Relaxed structures: TiMoSi4

In TiMoSi4, every Mo atom was replaced by V, Nb or W. Each began in the structure of TiMoSi4, and the atoms and the lattice relaxed within its symmetry.

TiMoSi4 (Amm2), unstable to distortion according to a learned potential, relaxed in r2SCAN (VASP):
{"group": "Amm2", "cell": {"a": 3.545, "b": 3.466, "c": 13.818}, "sites": [["Mo", "2b", 0.5, 0, 0.8887], ["Si", "2a", 0, 0, 0.4456], ["Si", "2a", 0, 0, 0.7493], ["Si", "2b", 0.5, 0, 0.2465], ["Si", "2b", 0.5, 0, 0.5618], ["Ti", "2a", 0, 0, 0.1082]]}

TiVSi4 (Amm2), relaxed in r2SCAN (VASP):
{"group": "Amm2", "cell": {"a": 3.554, "b": 3.461, "c": 13.177}, "sites": [["Si", "2a", 0, 0, 0.2463], ["Si", "2a", 0, 0, 0.5622], ["Si", "2b", 0.5, 0, 0.4428], ["Si", "2b", 0.5, 0, 0.7482], ["Ti", "2a", 0, 0, 0.896], ["V", "2b", 0.5, 0, 0.1046]]}
